CaPdSi2Ge (I4mm)

CaPdSi2Ge was modelled from CaPdGa2Ge (I4mm) by replacing Ga by Si.

r2SCAN: meta-GGA DFT (our DFT code), gave the structure
PBEsol: plane-wave DFT (our DFT code), relaxed for itself
RPA@r2SCAN: random-phase approximation (VASP), at the r2SCAN geometry
SevenNet-0: machine-learned potential, relaxed for itself

Computing times, on virtual CPUs of a shared AMD EPYC server
Method | k-points | One run
r2SCAN (our DFT code) | 10×10×10 | 71 s on 1 CPU
r2SCAN (GPAW) | 10×10×10 | not given
PBEsol (our DFT code) | 10×10×10 | 47 s on 1 CPU
r2SCAN+rVV10+SOC (our DFT code) | 10×10×10 | 2.6 min on 1 CPU
HSE06 (our DFT code) | 8×8×8 | 1.7 min on 4 CPUs
HISS (our DFT code) | 8×8×8 | 72 s on 4 CPUs
RPA@r2SCAN (VASP) | n/a | not given
SevenNet-0 | n/a | under 1 s on 1 CPU
One run is the wall time to compute the 5-atom cell from scratch, at fixed geometry with those k-points, plus any analysis of its bands, orbitals and charges, which differs between methods. The RPA's time for a cell covers about twenty starts of its program, on the primitive cell and several k-meshes, which count as one run.

The RPA's numerical error is about 5 meV per atom in a crystal with a clear gap and 15 in one without, or at times three times that, so it doesn't resolve smaller differences. The density of states is a broadened average over interpolated bands, and can be 20% or more from the value at the Fermi level itself.

Property | Method and value
Formation energy (eV/atom) | r2SCAN gives −0.496, PBEsol gives −0.565, RPA@r2SCAN gives −0.417, SevenNet-0 gives −0.479
Volume per atom (Å³) | r2SCAN gives 18.35, PBEsol gives 18.06, SevenNet-0 gives 18.97
Bulk modulus (GPa) | SevenNet-0 gives 74
Density of states at E_F (states/eV per atom) | r2SCAN gives 0.29, PBEsol gives 0.30
Highest phonon at Γ (cm⁻¹) | PBEsol gives 327, SevenNet-0 gives 271

It has no band gap in r2SCAN. It has none in HSE06 or HISS either. GAM in the program VASP disagrees on the formation energy, giving −0.250 eV/atom.

At 0 K, PBEsol finds no imaginary vibration at the zone centre, though SevenNet-0 finds a vibration that is very soft or unstable.

data_CaPdSi2Ge
_symmetry_space_group_name_H-M 'I4mm'
_symmetry_Int_Tables_number 107
_cell_length_a 4.254
_cell_length_b 4.254
_cell_length_c 10.141
_cell_angle_alpha 90
_cell_angle_beta 90
_cell_angle_gamma 90
loop_
_atom_site_label
_atom_site_fract_x
_atom_site_fract_y
_atom_site_fract_z
Ca1 0 0 0.9888
Si1 0 0.5 0.2461
Ge1 0 0 0.3912
Pd1 0 0 0.636